CdB2TiO6 (R-3)

This crystal was derived from BaB2TiO6 (R-3) by replacing Ba by Cd.

PBEsol: plane-wave DFT (VASP), gave the structure
MACE-MPA-0: machine-learned potential, relaxed for itself
SCAN: meta-GGA DFT (VASP), at the PBEsol geometry

Computing times, on virtual CPUs of a shared server
Method | k-points | One run
PBEsol (VASP) | 6×6×6 | 1.7 min on 1 CPU
SCAN (VASP) | 6×6×6 | 6.1 min on 1 CPU
MACE-MPA-0 | n/a | under 1 s on 1 CPU
One run is the wall time to compute the 10-atom cell from scratch, at fixed geometry with those k-points, plus any analysis of its bands, orbitals and charges, which differs between methods.

Property | Method and value
Band gap (eV) | PBEsol gives 2.76, SCAN gives 3.23
Formation energy (eV/atom) | PBEsol gives −2.436, MACE-MPA-0 gives −2.514
Volume per atom (Å³) | PBEsol gives 10.07, MACE-MPA-0 gives 10.46
Bulk modulus (GPa) | MACE-MPA-0 gives 128
Harmonic-mean electron mass (m_e) | PBEsol gives 2.086
Harmonic-mean hole mass (m_e) | PBEsol gives 1.08

In PBEsol the gap is indirect; the valence edge is mainly O p; the conduction edge is mainly Ti d.

At 0 K, MACE-MPA-0 finds no imaginary vibration in a supercell of 80 atoms.

data_CdB2TiO6
_symmetry_space_group_name_H-M 'R-3'
_symmetry_Int_Tables_number 148
_cell_length_a 4.8
_cell_length_b 4.8
_cell_length_c 15.138
_cell_angle_alpha 90
_cell_angle_beta 90
_cell_angle_gamma 120
loop_
_atom_site_label
_atom_site_fract_x
_atom_site_fract_y
_atom_site_fract_z
B1 0 0 0.2411
O1 0.4018 0.0272 0.0912
Ti1 0 0 0.5
Cd1 0 0 0

Ti has 6 O at 1.96 Å; Cd has 6 O at 2.32 Å; B has 3 O at 1.38 Å.